Computed properties of PtNi3Ge2Si2 (P4mm)

The starting structure is that of NiSi (Pmmn), with 1/4 of the Ni replaced by Pt and 1/2 of the Si replaced by Ge in one ordered arrangement.

GPAW relaxed the cell in PBE, with GPAW's PBE PAW data sets, plane waves to 600 eV, Gaussian smearing of 0.1 eV. A copy was also relaxed with the machine-learned potential SevenNet-l3i5.

Computing times, on virtual CPUs of a shared server
Method | k-points | One run
PBE (GPAW) | 11×11×4 | 2.2 min on 4 CPUs
r2SCAN (VASP) | 11×11×4 | not given
SevenNet-l3i5 | n/a | under 1 s on 1 CPU
One run is the wall time to compute the 8-atom cell from scratch, at fixed geometry with those k-points, plus any analysis of its bands, orbitals and charges, which differs between methods.

The density of states is a broadened average over interpolated bands, and can be 20% or more from the value at the Fermi level itself. The properties listed below are for a state with no moment on Ni. The k-mesh alone can make changes of about 3% in the density of states, so its trend here is hardly resolved.

Formation energy (eV/atom): PBE gives −0.340, SevenNet-l3i5 gives −0.335
Volume per atom (Å³): PBE gives 13.40, SevenNet-l3i5 gives 13.33
Density of states at E_F (states/eV per atom): PBE gives 0.32

It has no band gap in PBE.

At 0 K, SevenNet-l3i5 finds almost no stiffness against one strain.

The crystal is tetragonal (P4mm). Its primitive cell in extended XYZ format, in Å:
8
Lattice="-3.3093 0 0 0 -3.3093 0 0 0 9.7892" pbc="T T T"
Si 0 0 0.708
Si -1.655 -1.655 8.916
Ni 0 0 3.232
Ni 0 0 8.178
Ni -1.655 -1.655 6.644
Ge -1.655 -1.655 4.145
Ge 0 0 5.748
Pt -1.655 -1.655 1.586